Relaxed structures: Sc3In3Al2N8

One point defect at a time was put into Sc3In3Al2N8: In-on-Al antisite (site 2 of 2); Sc vacancy; Al interstitial. The perfect cell has 32 atoms. Its lattice was held, and the atoms relaxed.

A neutral In-on-Al antisite (site 2 of 2) in Sc3In3Al2N8 (P3m1), 32-atom cell, relaxed in r2SCAN:
{"group": "P3m1", "cell": {"a": 6.866, "c": 10.733}, "sites": [["Al", "1a", 0, 0, 0.2499], ["Al", "1a", 0, 0, 0.7513], ["Al", "1c", "2/3", "1/3", 0.9999], ["In", "1c", "2/3", "1/3", 0.4946], ["In", "3d", 0.0002, 0.5001, 0.7527], ["In", "3d", 0.0008, 0.5004, 0.2405], ["N", "1a", 0, 0, 0.4257], ["N", "1a", 0, 0, 0.9265], ["N", "1c", "2/3", "1/3", 0.175], ["N", "1c", "2/3", "1/3", 0.6908], ["N", "3d", 0.0099, 0.505, 0.4417], ["N", "3d", 0.1504, 0.3008, 0.1887], ["N", "3d", 0.1523, 0.3045, 0.6938], ["N", "3d", 0.5101, 0.0201, 0.9544], ["Sc", "3d", 0.162, 0.3239, 0.9947], ["Sc", "3d", 0.1629, 0.3258, 0.4955]]}

A neutral In-on-Al antisite (site 2 of 2) in Sc3In3Al2N8 (P3m1), 32-atom cell, relaxed in PBEsol:
{"group": "P3m1", "cell": {"a": 6.849, "c": 10.691}, "sites": [["Al", "1a", 0, 0, 0.2499], ["Al", "1a", 0, 0, 0.7512], ["Al", "1c", "2/3", "1/3", 0.9991], ["In", "1c", "2/3", "1/3", 0.4946], ["In", "3d", 0.0009, 0.5004, 0.7526], ["In", "3d", 0.0011, 0.5005, 0.2406], ["N", "1a", 0, 0, 0.4268], ["N", "1a", 0, 0, 0.9275], ["N", "1c", "2/3", "1/3", 0.1753], ["N", "1c", "2/3", "1/3", 0.6913], ["N", "3d", 0.0104, 0.5052, 0.4421], ["N", "3d", 0.1507, 0.3014, 0.1883], ["N", "3d", 0.1526, 0.3052, 0.6932], ["N", "3d", 0.5093, 0.0186, 0.9546], ["Sc", "3d", 0.1621, 0.3243, 0.9946], ["Sc", "3d", 0.1629, 0.3259, 0.4955]]}

A neutral In-on-Al antisite (site 2 of 2) in Sc3In3Al2N8 (P3m1), 32-atom cell, relaxed in r2SCAN+rVV10:
{"group": "P3m1", "cell": {"a": 6.856, "c": 10.697}, "sites": [["Al", "1a", 0, 0, 0.2498], ["Al", "1a", 0, 0, 0.7512], ["Al", "1c", "2/3", "1/3", 0.9999], ["In", "1c", "2/3", "1/3", 0.4943], ["In", "3d", 0.0003, 0.5002, 0.7525], ["In", "3d", 0.001, 0.5005, 0.2404], ["N", "1a", 0, 0, 0.4259], ["N", "1a", 0, 0, 0.9267], ["N", "1c", "2/3", "1/3", 0.1753], ["N", "1c", "2/3", "1/3", 0.6909], ["N", "3d", 0.01, 0.505, 0.4419], ["N", "3d", 0.1504, 0.3008, 0.1888], ["N", "3d", 0.1523, 0.3045, 0.6939], ["N", "3d", 0.5101, 0.0201, 0.9546], ["Sc", "3d", 0.162, 0.324, 0.9945], ["Sc", "3d", 0.1629, 0.3258, 0.4955]]}

A neutral Sc vacancy in Sc3In3Al2N8 (P3m1), 32-atom cell, spin-polarized, relaxed in r2SCAN:
31
Lattice="6.8658 0 0 -3.4329 5.946 0 0 0 10.7326" pbc="T T T"
N 3.433 1.993 1.839
N 0 1.799 2.034
N -1.855 5.027 2.015
N 1.855 5.027 2.015
In 3.433 0.028 2.614
Al 3.433 5.93 2.63
In 1.723 2.942 2.67
In 5.143 2.942 2.67
N 3.433 5.817 4.498
N 3.433 0.154 4.792
N 2.037 3.073 4.779
N 4.828 3.073 4.779
Sc -1.74 5.06 5.346
Sc 1.74 5.06 5.346
Al 3.433 1.957 5.352
N 3.433 1.937 7.215
N -1.865 5.04 7.459
N 1.865 5.04 7.459
N 0 1.789 7.718
In 1.765 2.958 7.984
In 5.1 2.958 7.984
In 3.433 0.013 8.062
Al 3.433 5.875 8.1
N 3.433 5.927 9.973
N 3.433 0.112 10.211
N 1.824 2.892 10.17
N 5.042 2.892 10.17
Sc 0 1.929 10.666
Al 3.433 1.974 10.71
Sc -1.747 4.954 10.674
Sc 1.747 4.954 10.674

A neutral Sc vacancy in Sc3In3Al2N8 (P3m1), 32-atom cell, spin-polarized, relaxed in PBEsol:
31
Lattice="6.8494 0 0 -3.4247 5.9318 0 0 0 10.6908" pbc="T T T"
N 3.425 1.989 1.837
N 0 1.799 2.011
N -1.846 5.01 2.004
N 1.846 5.01 2.004
In 3.425 0.023 2.603
Al 3.425 5.916 2.617
In 1.714 2.933 2.663
In 5.136 2.933 2.663
N 3.425 5.812 4.487
N 3.425 0.148 4.773
N 2.03 3.079 4.762
N 4.82 3.079 4.762
Al 3.425 1.956 5.324
Sc -1.739 5.052 5.322
Sc 1.739 5.052 5.322
N 3.425 1.934 7.194
N -1.858 5.029 7.427
N 1.858 5.029 7.427
N 0 1.791 7.724
In 1.749 2.951 7.943
In 5.1 2.951 7.943
In 3.425 0.009 8.028
Al 3.425 5.87 8.073
N 3.425 5.898 9.956
N 1.817 2.886 10.135
N 5.033 2.886 10.135
N 3.425 0.101 10.173
Sc 0 1.92 10.599
Sc -1.739 4.936 10.632
Sc 1.739 4.936 10.632
Al 3.425 1.966 10.66

A neutral Sc vacancy in Sc3In3Al2N8 (P3m1), 32-atom cell, spin-polarized, relaxed in r2SCAN+rVV10:
31
Lattice="6.8557 0 0 -3.4279 5.9372 0 0 0 10.6967" pbc="T T T"
N 3.428 1.993 1.835
N 0 1.798 2.026
N -1.854 5.018 2.014
N 1.854 5.018 2.014
In 3.428 0.028 2.6
Al 3.428 5.925 2.622
In 1.718 2.937 2.664
In 5.137 2.937 2.664
N 3.428 5.826 4.49
N 3.428 0.152 4.774
N 2.03 3.065 4.772
N 4.825 3.065 4.772
Al 3.428 1.951 5.336
Sc -1.736 5.054 5.326
Sc 1.736 5.054 5.326
N 3.428 1.93 7.195
N -1.861 5.032 7.434
N 1.861 5.032 7.434
N 0 1.784 7.68
In 1.76 2.953 7.949
In 5.096 2.953 7.949
In 3.428 0.01 8.038
Al 3.428 5.866 8.068
N 3.428 5.919 9.939
N 1.821 2.888 10.133
N 5.034 2.888 10.133
N 3.428 0.111 10.183
Sc 0 1.927 10.626
Sc -1.746 4.945 10.636
Sc 1.746 4.945 10.636
Al 3.428 1.973 10.672

A neutral Al interstitial in Sc3In3Al2N8 (P3m1), 32-atom cell, relaxed in r2SCAN:
33
Lattice="6.8658 0 0 -3.4329 5.946 0 0 0 10.7326" pbc="T T T"
Al 3.294 1.987 0.187
N 0.077 1.807 1.922
N 3.412 1.983 2.006
N 1.893 5.021 1.98
N -1.806 4.964 2.085
Al 0.014 0.006 2.554
In 5.21 2.847 2.647
In 0.073 5.929 2.705
In 1.731 3 2.76
N -0.062 0.118 4.39
N 5.095 2.779 4.819
Sc -1.878 4.885 4.916
N 3.424 0.083 4.996
N 1.91 2.949 4.958
Sc 0.078 1.949 5.383
Al 3.493 1.965 5.432
Sc 2.035 4.987 5.54
N 3.9 4.778 6.704
In -0.441 5.57 7.225
N 3.463 1.814 7.411
N 0.009 1.812 7.519
In -1.674 3.308 7.791
In 1.754 3.041 8.047
N 1.607 5.387 8
Al 3.383 5.94 8.043
Al 4.371 1.004 8.9
N -3.26 5.839 9.943
N 4.926 2.577 9.988
N 1.804 2.908 10.227
N 3.45 0.197 10.31
Sc 0.045 1.861 10.578
Sc -1.632 4.863 10.611
Sc 1.797 4.93 10.626

A neutral Al interstitial in Sc3In3Al2N8 (P3m1), 32-atom cell, relaxed in PBEsol:
33
Lattice="6.8494 0 0 -3.4247 5.9318 0 0 0 10.6908" pbc="T T T"
Al 3.298 1.978 0.168
N 0.081 1.805 1.911
N 3.4 1.965 2
N 1.867 4.998 2.001
N -1.808 4.951 2.06
Al 0.005 0.006 2.546
In 5.198 2.839 2.621
In 0.057 5.91 2.718
In 1.726 2.981 2.765
N 6.772 0.116 4.386
N 5.093 2.767 4.787
Sc -1.886 4.865 4.882
N 3.39 0.072 5.008
N 1.887 2.95 4.954
Sc 0.078 1.934 5.363
Al 3.483 1.973 5.417
Sc 1.998 4.987 5.543
N 3.9 4.736 6.646
In -0.534 5.637 7.264
N 3.478 1.845 7.391
N 0.029 1.802 7.498
In -1.642 3.301 7.741
N 1.605 5.355 7.854
In 1.762 3.048 8.024
Al 3.41 5.9 8.002
Al 4.446 0.995 8.847
N -3.287 5.818 9.921
N 4.937 2.604 9.951
N 3.478 0.184 10.243
N 1.797 2.899 10.192
Sc 0.044 1.862 10.536
Sc -1.625 4.855 10.554
Sc 1.786 4.906 10.628

A neutral Al interstitial in Sc3In3Al2N8 (P3m1), 32-atom cell, relaxed in r2SCAN+rVV10:
33
Lattice="6.8557 0 0 -3.4279 5.9372 0 0 0 10.6967" pbc="T T T"
Al 3.29 1.985 0.185
N 0.081 1.803 1.909
N 3.406 1.98 2.004
N 1.889 5.011 1.978
N -1.802 4.954 2.088
Al 0.013 0.008 2.542
In 5.207 2.836 2.635
In 0.074 5.92 2.697
In 1.725 2.994 2.755
N -0.068 0.124 4.376
N 5.088 2.773 4.804
N 1.905 2.948 4.949
Sc -1.878 4.877 4.884
N 3.414 0.081 4.982
Sc 0.078 1.947 5.371
Al 3.487 1.964 5.414
Sc 2.022 4.986 5.526
N 3.901 4.77 6.676
In -0.461 5.573 7.211
N 3.459 1.815 7.387
N 0.009 1.808 7.508
In -1.669 3.303 7.762
In 1.754 3.045 8.014
N 1.605 5.375 7.954
Al 3.384 5.925 8.018
Al 4.375 1.002 8.867
N -3.256 5.823 9.915
N 4.919 2.58 9.956
N 1.803 2.903 10.189
N 3.45 0.196 10.275
Sc 0.047 1.859 10.531
Sc -1.625 4.849 10.576
Sc 1.793 4.919 10.593
